Computed properties of RbPI6 (C2/m)

This crystal was built from RbPCl6 (C2/m) by replacing Cl by I.

Method
PBEsol: plane-wave DFT (our DFT code), gave the structure
HSE06: hybrid DFT (VASP), at the PBEsol geometry
HSE12: hybrid DFT (our DFT code), relaxed for itself

Computing times, on virtual CPUs of a shared AMD EPYC server
Method | k-points | One run
PBEsol (our DFT code) | 7×7×6 | 2.2 min on 1 CPU
HSE12 (our DFT code) | 7×7×6 | 87 s on 16 CPUs
HSE06 (VASP) | 6×6×6 | not given
One run is the wall time to compute the 8-atom cell from scratch, at fixed geometry with those k-points, plus any analysis of its bands, orbitals and charges, which differs between methods. HSE06 (VASP) takes its exact exchange from every second k-point along each axis.

The cell's proportions changed by 24% as it relaxed. A machine-learned potential finds that this structure, once disturbed, distorts and gains at least 82 meV per atom. The formation energy's elemental references include the I2 molecule and orthorhombic P. HSE06 tends to make a metal's bands too wide and its moments too large, so a GGA is often nearer to measurement. HSE12 tends to make a metal's bands too wide and its moments too large, so a GGA is often nearer to measurement. HSE12 is a refit of the screened hybrid HSE06, with more exact exchange. The density of states is a broadened average over interpolated bands, and can be 20% or more from the value at the Fermi level itself.

Structure
Monoclinic, C2/m (No. 12), with a = 11.059 Å, b = 9.153 Å, c = 8.300 Å, β = 125.7°
P 2d (0, 1/2, 1/2)
I 4i (0.2762, 0, 0.541), 8j (0.3592, 0.208, 0.221)
Rb 2a (0, 0, 0)

Properties
Property | PBEsol | HSE06 | HSE12
Formation energy (eV/atom) | −0.524 | n/a | n/a
Volume per atom (Å³) | 42.65 | n/a | 49.35
Density of states at E_F (states/eV per atom) | 0.66 | 0.24 | 0.19
Highest phonon at Γ (cm⁻¹) | 233 | n/a | n/a

It has no band gap in PBEsol, and the states at the Fermi level are mainly I p. It has none in HSE12 or HSE06 either. PBEsol in the program VASP has no result, as its relaxation didn't settle in 14 steps. PBEsol in the program Quantum ESPRESSO has no result, as its relaxation didn't settle in 14 steps.

Stability
At 0 K, PBEsol finds almost no stiffness against one strain.